Computed properties of Na4Br3I (I-42m)

This crystal was derived from Ag4Br3I (I-42m) by replacing Ag by Na.

Our DFT code relaxed the cell in r2SCAN, with our DFT code's soft PAW datasets, plane waves to 500 eV, Gaussian smearing of 0.02 eV. That geometry also served for the hybrid HSE06 (VASP). A copy was also relaxed with PBEsol (our DFT code).

Computing times, on virtual CPUs of a shared AMD EPYC server
Method | k-points | One run
r2SCAN (our DFT code) | 6×6×6 | 73 s on 1 CPU
PBEsol (our DFT code) | 6×6×6 | 40 s on 1 CPU
r2SCAN+D3(BJ)-ATM (our DFT code) | 6×6×6 | 48 s on 1 CPU
TASK (GPAW) | 6×6×6 | not given
B1WC (VASP) | 3×3×3 | not given
HSE06 (VASP) | 3×3×3 | not given
One run is the wall time to compute the 8-atom cell from scratch, at fixed geometry with those k-points, plus any analysis of its bands, orbitals and charges, which differs between methods.

Spin-orbit coupling is left out of the properties listed below, though the crystal holds I. The formation energy's elemental references include the Br2 molecule and the I2 molecule.

Property | Method and value
Band gap (eV) | r2SCAN gives 4.44, HSE06 gives 4.90, PBEsol gives 3.79
Formation energy (eV/atom) | r2SCAN gives −1.723, PBEsol gives −1.518
Volume per atom (Å³) | r2SCAN gives 37.11, PBEsol gives 36.93
Mean static permittivity | r2SCAN gives 3.8, PBEsol gives 4.1
Bulk modulus (GPa) | PBEsol gives 13
Harmonic-mean electron mass (m_e) | r2SCAN gives 0.401, PBEsol gives 0.387

In r2SCAN the gap is nearly direct; the valence edge is mainly I p and Br p; the conduction edge is mainly Na s. TASK in the program GPAW disagrees on the band gap, giving 7.16 eV. Local-orbital LDA in the program CP2K has no result, as its relaxation didn't settle in 14 steps.

At 0 K, r2SCAN finds no imaginary vibration at the zone centre.

{"space_group": "I-42m (No. 121)", "abc_angstrom": [6.719, 6.719, 13.155], "angles": [90, 90, 90], "sites": [["Br", "2b", 0, 0, 0.5], ["Br", "4d", 0, 0.5, 0.25], ["Na", "8i", 0.2644, 0.2644, 0.1314], ["I", "2a", 0, 0, 0]]}

Na has 3 Br at 2.83 to 2.85 and 1 I at 3.05 Å.